Relaxed structures from a DFT study of B on As's site in GaAs (F-43m)

They can include metastable forms, forms that only their symmetry keeps from distorting, and reference structures, such as a clean host or a free molecule. Many lattices were held, and may come from another functional.

A supercell with the defect (31 As, 1 B and 32 Ga atoms, charge -2), relaxed in r2SCAN:
64
Lattice="0 11.3437 0 -11.3437 0 0 0 0 11.3437" pbc="T T T"
Ga -2.81 2.835 -0.001
Ga -5.694 5.648 0.016
Ga 0 5.644 -0.001
Ga -8.507 8.532 -0.001
Ga -2.814 8.528 0.016
Ga -5.698 11.341 -0.001
Ga -11.132 0.209 0.211
Ga -8.718 2.623 0.21
B -9.925 1.416 1.418
As -4.254 1.416 1.418
As -7.134 4.208 1.392
As -1.374 4.208 1.443
As -9.926 7.088 1.418
As -4.254 7.088 1.418
As -7.134 9.968 1.443
As -1.374 9.968 1.392
Ga -8.719 0.209 2.625
Ga -11.133 2.623 2.624
Ga -5.698 2.835 2.836
Ga -8.507 5.644 2.836
Ga -2.814 5.648 2.819
Ga -5.694 8.528 2.819
Ga 0 8.532 2.836
Ga -2.81 11.341 2.836
As -7.134 1.391 4.209
As -1.374 1.442 4.21
As -9.951 4.208 4.21
As -4.251 4.247 4.248
As -7.095 7.091 4.248
As -1.413 7.085 4.248
As -4.257 9.929 4.248
As -9.9 9.968 4.209
Ga -5.694 0.015 5.65
Ga -8.507 2.835 5.645
Ga -2.814 2.818 5.65
Ga -11.327 5.648 5.65
Ga -8.524 8.528 5.65
Ga -0.001 11.341 5.645
Ga -5.676 5.666 5.668
Ga -2.832 8.51 5.668
As -9.926 1.416 7.089
As -4.254 1.416 7.089
As -7.095 4.247 7.092
As -1.413 4.247 7.087
As -9.926 7.088 7.089
As -4.254 7.088 7.089
As -7.095 9.929 7.087
As -1.413 9.929 7.092
Ga -2.814 0.015 8.529
Ga -5.694 2.818 8.529
Ga 0 2.835 8.534
Ga -8.524 5.648 8.529
Ga -2.832 5.666 8.511
Ga -11.327 8.528 8.529
Ga -5.676 8.51 8.511
Ga -8.507 11.341 8.534
As -4.257 4.247 9.931
As -7.095 7.085 9.931
As -1.412 7.091 9.931
As -4.251 9.929 9.931
As -7.134 1.442 9.969
As -1.374 1.391 9.97
As -9.9 4.208 9.969
As -9.951 9.968 9.97

A supercell with the defect (107 As, 1 B and 108 Ga atoms, charge -2), relaxed in r2SCAN:
216
Lattice="0 17.0155 0 -17.0155 0 0 0 0 17.0155" pbc="T T T"
Ga -5.659 0.008 0.007
Ga -8.521 2.828 0.008
Ga -11.381 5.635 0.023
Ga -5.667 5.667 0.001
Ga -14.188 8.495 0.008
Ga -8.515 8.501 0.006
Ga -2.831 8.504 0.001
Ga -11.349 11.348 0.001
Ga -17.008 11.356 0.007
Ga -5.665 11.351 0.004
Ga -8.512 14.185 0.001
Ga -2.8 14.216 0.019
Ga -16.8 0.216 0.211
Ga -14.397 2.619 0.217
B -15.601 1.414 1.422
As -9.948 1.417 1.419
As -4.233 1.419 1.417
As -12.814 4.202 1.395
As -7.091 4.249 1.418
As -1.369 4.204 1.444
As -15.598 7.068 1.419
As -9.939 7.076 1.416
As -4.242 7.078 1.421
As -12.766 9.925 1.418
As -7.09 9.926 1.418
As -1.413 9.926 1.418
As -15.597 12.783 1.417
As -9.938 12.774 1.421
As -4.241 12.775 1.414
As -12.812 15.646 1.444
As -7.09 15.602 1.418
As -1.367 15.649 1.388
Ga -14.391 0.216 2.62
Ga -16.799 2.625 2.62
Ga -8.519 0.008 2.828
Ga -2.794 -0.001 2.838
Ga -11.383 2.841 2.841
Ga -5.659 2.829 2.828
Ga -14.175 5.633 2.841
Ga -2.801 5.638 2.816
Ga -8.513 5.667 2.836
Ga -17.008 8.497 2.828
Ga -11.349 8.503 2.836
Ga -5.665 8.502 2.832
Ga -14.187 11.356 2.828
Ga -8.513 11.351 2.832
Ga -2.829 11.351 2.834
Ga -11.378 14.215 2.816
Ga -5.665 14.186 2.834
Ga -0.002 14.222 2.838
As -12.812 1.392 4.205
As -7.09 1.419 4.249
As -1.366 1.448 4.202
As -15.624 4.204 4.205
As -4.243 4.249 4.249
As -1.413 7.08 4.249
As -15.597 9.926 4.249
As -12.766 12.772 4.249
As -1.411 12.77 4.247
As -15.568 15.649 4.202
As -9.936 15.603 4.249
As -4.246 15.604 4.247
As -9.931 4.25 4.25
As -12.766 7.084 4.25
As -7.089 7.087 4.252
As -9.928 9.927 4.252
As -4.25 9.926 4.251
As -7.09 12.766 4.251
Ga -11.378 0.02 5.637
Ga -0.002 -0.001 5.629
Ga -14.174 2.841 5.633
Ga -2.8 2.817 5.636
Ga -16.995 5.638 5.637
Ga -14.199 14.216 5.636
Ga -5.665 0.002 5.665
Ga -8.512 2.835 5.667
Ga -11.346 5.67 5.67
Ga -5.664 5.665 5.664
Ga -14.18 8.504 5.667
Ga -8.508 8.507 5.668
Ga -2.827 8.502 5.663
Ga -5.67 11.346 5.667
Ga -11.351 11.351 5.664
Ga 0.002 11.351 5.665
Ga -8.514 14.188 5.663
Ga -2.831 14.185 5.667
As -15.597 1.419 7.069
As -9.938 1.415 7.078
As -4.241 1.423 7.077
As -12.766 4.25 7.085
As -1.413 4.249 7.079
As -7.088 4.252 7.087
As -15.601 7.078 7.078
As -9.926 7.09 7.09
As -4.251 7.088 7.087
As -12.764 9.927 7.087
As -7.089 9.927 7.088
As -1.415 9.926 7.086
As -15.593 12.775 7.077
As -9.928 12.765 7.087
As -4.252 12.764 7.088
As -12.766 15.603 7.079
As -7.09 15.601 7.086
As -1.411 15.604 7.082
Ga -14.186 0.008 8.495
Ga -8.513 0.004 8.501
Ga -2.829 0.002 8.501
Ga -17.008 2.829 8.495
Ga -11.349 2.835 8.503
Ga -5.665 2.832 8.501
Ga -14.181 5.667 8.503
Ga -8.509 5.668 8.508
Ga -2.828 5.665 8.5
Ga -17.012 8.502 8.501
Ga -11.348 8.507 8.508
Ga -5.669 8.506 8.505
Ga -8.51 11.346 8.505
Ga -2.832 11.346 8.506
Ga -14.184 11.351 8.501
Ga -11.351 14.188 8.5
Ga -5.67 14.184 8.506
Ga 0.002 14.186 8.501
As -12.766 1.418 9.927
As -7.09 1.418 9.926
As -1.413 1.419 9.926
As -15.598 4.249 9.927
As -9.929 4.251 9.928
As -4.251 4.252 9.924
As -12.765 7.086 9.928
As -7.09 7.089 9.926
As -1.416 7.087 9.924
As -15.598 9.926 9.926
As -9.927 9.926 9.926
As -4.252 9.927 9.925
As -12.764 12.764 9.924
As -7.089 12.764 9.925
As -1.415 12.766 9.926
As -15.597 15.602 9.926
As -9.928 15.6 9.924
As -4.25 15.601 9.926
Ga -11.349 0 11.349
Ga -5.665 0.004 11.349
Ga -2.831 2.835 11.348
Ga -5.672 5.668 11.345
Ga 0 5.667 11.349
Ga -8.511 8.505 11.347
Ga -2.833 8.507 11.344
Ga -11.348 11.344 11.345
Ga -5.669 11.346 11.346
Ga -17.012 11.351 11.349
Ga -14.18 14.185 11.348
Ga -8.508 14.183 11.344
Ga -17.008 0.008 11.355
Ga -14.188 2.828 11.357
Ga -8.515 2.831 11.351
Ga -11.353 5.663 11.353
Ga -14.185 8.501 11.351
Ga -2.827 14.188 11.35
As -15.598 1.417 12.784
As -9.939 1.42 12.775
As -4.242 1.415 12.774
As -12.769 4.247 12.775
As -1.415 4.25 12.767
As -7.092 4.251 12.765
As -15.595 7.076 12.775
As -9.93 7.086 12.766
As -4.254 7.09 12.762
As -12.765 9.923 12.765
As -7.09 9.926 12.763
As -1.416 9.927 12.764
As -15.601 12.774 12.774
As -9.926 12.761 12.762
As -4.251 12.765 12.764
As -12.766 15.601 12.767
As -7.088 15.6 12.764
As -1.413 15.603 12.772
Ga -8.513 0 14.185
Ga -2.801 0.02 14.214
Ga -11.381 2.813 14.217
Ga -5.667 2.835 14.185
Ga -0.005 2.841 14.219
Ga -14.202 5.635 14.217
Ga -8.517 5.663 14.189
Ga -2.834 5.67 14.182
Ga -11.353 8.499 14.189
Ga -5.672 8.507 14.184
Ga 0 8.503 14.185
Ga -14.181 11.348 14.185
Ga -8.509 11.344 14.184
Ga -2.828 11.351 14.187
Ga -16.995 14.215 14.214
Ga -11.346 14.182 14.182
Ga -5.664 14.188 14.187
Ga -14.175 17.01 14.219
As -12.814 1.441 15.65
As -7.091 1.418 15.602
As -1.369 1.392 15.647
As -15.574 4.202 15.65
As -9.939 4.247 15.604
As -4.249 4.25 15.602
As -12.769 7.077 15.604
As -7.092 7.086 15.601
As -1.415 7.084 15.602
As -15.598 9.925 15.602
As -9.929 9.923 15.601
As -4.251 9.927 15.6
As -12.766 12.766 15.602
As -7.088 12.764 15.6
As -1.413 12.772 15.602
As -15.624 15.646 15.647
As -9.931 15.601 15.602
As -4.243 15.603 15.602
Ga -2.797 2.841 17.01
Ga -0.005 5.633 17.011
Ga -14.174 14.219 17.01
Ga -11.383 17.01 17.011

A supercell with the defect (31 As, 1 B and 32 Ga atoms, charge -2), relaxed in HSE06 with r2SCAN's correction to the forces for the k-mesh:
64
Lattice="0 11.3332 0 -11.3332 0 0 0 0 11.3332" pbc="T T T"
Ga -5.693 0 0
Ga -2.807 2.834 0
Ga -5.688 5.646 0.016
Ga 0 5.641 0
Ga -8.5 8.527 0
Ga -2.812 8.522 0.017
Ga -11.123 0.211 0.211
Ga -8.71 2.624 0.21
B -9.916 1.418 1.416
As -4.249 1.418 1.416
As -7.126 4.208 1.39
As -1.372 4.207 1.442
As -9.916 7.084 1.416
As -4.25 7.084 1.417
As -7.127 9.962 1.442
As -1.373 9.961 1.391
Ga -8.711 0.21 2.623
Ga -11.123 2.624 2.623
Ga -2.808 0 2.835
Ga -5.693 2.834 2.833
Ga -8.5 5.641 2.834
Ga -2.812 5.645 2.817
Ga -5.689 8.522 2.817
Ga -0.001 8.526 2.834
As -7.127 1.392 4.205
As -1.373 1.443 4.206
As -9.942 4.207 4.206
As -4.247 4.246 4.244
As -7.088 7.087 4.244
As -1.412 7.081 4.245
As -4.253 9.922 4.245
As -9.891 9.961 4.206
Ga -5.689 0.017 5.645
Ga -0.001 0 5.641
Ga -8.5 2.834 5.64
Ga -2.812 2.818 5.645
Ga -11.317 5.645 5.645
Ga -8.517 8.522 5.645
Ga -5.671 5.664 5.663
Ga -2.83 8.504 5.663
As -9.916 1.418 7.083
As -4.25 1.417 7.083
As -7.088 4.246 7.085
As -1.411 4.246 7.08
As -9.917 7.084 7.083
As -4.25 7.084 7.083
As -7.088 9.923 7.08
As -1.412 9.922 7.086
Ga -8.5 0.001 8.526
Ga -2.812 0.017 8.522
Ga -5.688 2.818 8.521
Ga 0 2.834 8.526
Ga -8.516 5.646 8.521
Ga -2.829 5.664 8.504
Ga -11.317 8.522 8.522
Ga -5.671 8.505 8.504
As -4.252 4.246 9.921
As -7.088 7.082 9.921
As -1.411 7.087 9.922
As -4.247 9.923 9.922
As -7.126 1.444 9.959
As -1.372 1.392 9.96
As -9.89 4.208 9.959
As -9.942 9.962 9.96

A supercell with the defect (31 As, 1 B and 32 Ga atoms, charge -2), relaxed in PBEsol with r2SCAN's correction to the forces for the k-mesh:
64
Lattice="0 11.3667 0 -11.3667 0 0 0 0 11.3667" pbc="T T T"
Ga -5.712 0 0
Ga -2.814 2.842 0.001
Ga -5.706 5.661 0.018
Ga -0.001 5.655 0
Ga -2.82 8.548 0.017
Ga -8.526 8.553 0.001
Ga -11.152 0.215 0.212
Ga -8.739 2.629 0.214
B -9.946 1.422 1.421
As -4.262 1.421 1.421
As -7.152 4.215 1.39
As -9.946 7.105 1.421
As -4.262 7.106 1.421
As -1.371 9.996 1.388
As -1.373 4.215 1.452
As -7.153 9.995 1.451
Ga -8.737 0.215 2.627
Ga -11.153 2.63 2.627
Ga -2.813 0.001 2.841
Ga -5.712 2.842 2.842
Ga -8.525 5.655 2.842
Ga -2.82 5.662 2.826
Ga -5.706 8.548 2.826
Ga 0.001 8.554 2.841
As -7.153 1.391 4.214
As -1.371 1.455 4.213
As -9.977 4.215 4.214
As -9.913 9.996 4.213
As -4.26 4.258 4.256
As -7.11 7.107 4.256
As -1.414 7.104 4.256
As -4.263 9.954 4.255
Ga -5.706 0.017 5.661
Ga 0 0.001 5.654
Ga -8.526 2.842 5.656
Ga -2.82 2.826 5.662
Ga -11.351 5.662 5.661
Ga -5.688 5.68 5.68
Ga -8.542 8.548 5.661
Ga -2.838 8.53 5.68
As -9.946 1.421 7.104
As -4.262 1.422 7.104
As -7.11 4.257 7.106
As -1.415 4.258 7.102
As -9.946 7.106 7.104
As -4.262 7.105 7.104
As -7.11 9.953 7.101
As -1.414 9.954 7.105
Ga -2.82 0.017 8.547
Ga -5.706 2.825 8.548
Ga -8.543 5.661 8.548
Ga -2.838 5.68 8.53
Ga -11.351 8.548 8.547
Ga -5.688 8.529 8.529
Ga -8.525 0 8.553
Ga -0.001 2.842 8.553
As -1.372 1.391 9.994
As -7.153 1.452 9.994
As -9.915 4.215 9.994
As -4.264 4.257 9.952
As -7.11 7.103 9.952
As -1.414 7.107 9.951
As -9.976 9.995 9.994
As -4.26 9.953 9.951
